Relaxed structures: NbNi2Zn3

In NbNi2Zn3, one Ni atom in 8 was replaced by Al, Mn or Pt. All runs used one cell of 24 atoms, in which the atoms and the lattice relaxed.

NbNi2Zn3 (P4/mmm), relaxed in r2SCAN:
{"group": "P4/mmm", "cell": {"a": 2.878, "c": 9.42}, "sites": [["Nb", "1a", 0, 0, 0], ["Ni", "2g", 0, 0, 0.3526], ["Zn", "1d", 0.5, 0.5, 0.5], ["Zn", "2h", 0.5, 0.5, 0.2029]]}

NbNi2Zn3 (P4/mmm), relaxed in PBEsol:
{"group": "P4/mmm", "cell": {"a": 2.858, "c": 9.42}, "sites": [["Nb", "1a", 0, 0, 0], ["Ni", "2g", 0, 0, 0.3518], ["Zn", "1d", 0.5, 0.5, 0.5], ["Zn", "2h", 0.5, 0.5, 0.2015]]}

NbNi2Zn3 (P4/mmm), relaxed in HSE06:
{"group": "P4/mmm", "cell": {"a": 2.89, "c": 9.481}, "sites": [["Nb", "1a", 0, 0, 0], ["Ni", "2g", 0, 0, 0.3524], ["Zn", "1d", 0.5, 0.5, 0.5], ["Zn", "2h", 0.5, 0.5, 0.2017]]}

Al substituting for Ni in NbNi2Zn3 (P4/mmm), 1 in 8, relaxed in r2SCAN:
{"group": "I4mm", "cell": {"a": 5.71, "c": 19.487}, "sites": [["Al", "2a", 0, 0, 0.1804], ["Nb", "2a", 0, 0, 0.4998], ["Nb", "2a", 0, 0, 0.9959], ["Nb", "4b", 0, 0.5, 0.4984], ["Ni", "2a", 0, 0, 0.3166], ["Ni", "2a", 0, 0, 0.6721], ["Ni", "2a", 0, 0, 0.8332], ["Ni", "4b", 0, 0.5, 0.1767], ["Ni", "4b", 0, 0.5, 0.3256], ["Zn", "8c", 0.2347, 0.2347, 0.7529], ["Zn", "8c", 0.2422, 0.2422, 0.3986], ["Zn", "8c", 0.2476, 0.2476, 0.5986]]}

Al substituting for Ni in NbNi2Zn3 (P4/mmm), 1 in 8, relaxed in PBEsol:
{"group": "I4mm", "cell": {"a": 5.667, "c": 19.517}, "sites": [["Al", "2a", 0, 0, 0.1811], ["Nb", "2a", 0, 0, 0.5003], ["Nb", "2a", 0, 0, 0.9951], ["Nb", "4b", 0, 0.5, 0.4983], ["Ni", "2a", 0, 0, 0.3162], ["Ni", "2a", 0, 0, 0.6705], ["Ni", "2a", 0, 0, 0.835], ["Ni", "4b", 0, 0.5, 0.1763], ["Ni", "4b", 0, 0.5, 0.326], ["Zn", "8c", 0.2331, 0.2331, 0.753], ["Zn", "8c", 0.2407, 0.2407, 0.3993], ["Zn", "8c", 0.2492, 0.2492, 0.5977]]}

Al substituting for Ni in NbNi2Zn3 (P4/mmm), 1 in 8, relaxed in HSE06:
{"group": "I4mm", "cell": {"a": 5.691, "c": 19.955}, "sites": [["Al", "2a", 0, 0, 0.1781], ["Nb", "2a", 0, 0, 0.498], ["Nb", "2a", 0, 0, 0.9968], ["Nb", "4b", 0, 0.5, 0.4979], ["Ni", "2a", 0, 0, 0.3187], ["Ni", "2a", 0, 0, 0.6744], ["Ni", "2a", 0, 0, 0.8316], ["Ni", "4b", 0, 0.5, 0.1763], ["Ni", "4b", 0, 0.5, 0.3264], ["Zn", "8c", 0.2372, 0.2372, 0.7534], ["Zn", "8c", 0.2441, 0.2441, 0.5975], ["Zn", "8c", 0.2452, 0.2452, 0.3994]]}

Mn substituting for Ni in NbNi2Zn3 (P4/mmm), 1 in 8, spin-polarized, relaxed in r2SCAN:
{"group": "I4mm", "cell": {"a": 5.76, "c": 19.11}, "sites": [["Mn", "2a", 0, 0, 0.1761], ["Nb", "2a", 0, 0, 0.4976], ["Nb", "2a", 0, 0, 0.9989], ["Nb", "4b", 0, 0.5, 0.4993], ["Ni", "2a", 0, 0, 0.3209], ["Ni", "2a", 0, 0, 0.6757], ["Ni", "2a", 0, 0, 0.8293], ["Ni", "4b", 0, 0.5, 0.1763], ["Ni", "4b", 0, 0.5, 0.3249], ["Zn", "8c", 0.2411, 0.2411, 0.7525], ["Zn", "8c", 0.2429, 0.2429, 0.5991], ["Zn", "8c", 0.2471, 0.2471, 0.3986]]}

Mn substituting for Ni in NbNi2Zn3 (P4/mmm), 1 in 8, spin-polarized, relaxed in PBEsol:
{"group": "I4mm", "cell": {"a": 5.725, "c": 18.982}, "sites": [["Mn", "2a", 0, 0, 0.177], ["Nb", "2a", 0, 0, 0.4986], ["Nb", "2a", 0, 0, 0.999], ["Nb", "4b", 0, 0.5, 0.4995], ["Ni", "2a", 0, 0, 0.3205], ["Ni", "2a", 0, 0, 0.6742], ["Ni", "2a", 0, 0, 0.8294], ["Ni", "4b", 0, 0.5, 0.1758], ["Ni", "4b", 0, 0.5, 0.3251], ["Zn", "8c", 0.2415, 0.2415, 0.7517], ["Zn", "8c", 0.2463, 0.2463, 0.5991], ["Zn", "8c", 0.2466, 0.2466, 0.3993]]}

Pt substituting for Ni in NbNi2Zn3 (P4/mmm), 1 in 8, relaxed in r2SCAN:
{"group": "I4mm", "cell": {"a": 5.733, "c": 19.33}, "sites": [["Nb", "2a", 0, 0, 0.0026], ["Nb", "2a", 0, 0, 0.4955], ["Nb", "4b", 0, 0.5, 0.4978], ["Ni", "2a", 0, 0, 0.3257], ["Ni", "2a", 0, 0, 0.6784], ["Ni", "2a", 0, 0, 0.825], ["Ni", "4b", 0, 0.5, 0.1764], ["Ni", "4b", 0, 0.5, 0.3254], ["Pt", "2a", 0, 0, 0.1734], ["Zn", "8c", 0.2384, 0.2384, 0.5985], ["Zn", "8c", 0.246, 0.246, 0.7526], ["Zn", "8c", 0.247, 0.247, 0.8989]]}

Pt substituting for Ni in NbNi2Zn3 (P4/mmm), 1 in 8, relaxed in PBEsol:
{"group": "I4mm", "cell": {"a": 5.693, "c": 19.337}, "sites": [["Nb", "2a", 0, 0, 0.0037], ["Nb", "2a", 0, 0, 0.4946], ["Nb", "4b", 0, 0.5, 0.4976], ["Ni", "2a", 0, 0, 0.3269], ["Ni", "2a", 0, 0, 0.6789], ["Ni", "2a", 0, 0, 0.8245], ["Ni", "4b", 0, 0.5, 0.1759], ["Ni", "4b", 0, 0.5, 0.326], ["Pt", "2a", 0, 0, 0.1721], ["Zn", "8c", 0.2369, 0.2369, 0.5978], ["Zn", "8c", 0.2456, 0.2456, 0.8996], ["Zn", "8c", 0.2473, 0.2473, 0.7527]]}

Pt substituting for Ni in NbNi2Zn3 (P4/mmm), 1 in 8, relaxed in HSE06:
{"group": "I4mm", "cell": {"a": 5.727, "c": 19.666}, "sites": [["Nb", "2a", 0, 0, 0.0017], ["Nb", "2a", 0, 0, 0.4965], ["Nb", "4b", 0, 0.5, 0.4977], ["Ni", "2a", 0, 0, 0.3248], ["Ni", "2a", 0, 0, 0.6769], ["Ni", "2a", 0, 0, 0.8259], ["Ni", "4b", 0, 0.5, 0.1763], ["Ni", "4b", 0, 0.5, 0.3257], ["Pt", "2a", 0, 0, 0.1747], ["Zn", "8c", 0.2413, 0.2413, 0.5977], ["Zn", "8c", 0.2448, 0.2448, 0.7526], ["Zn", "8c", 0.2485, 0.2485, 0.8997]]}
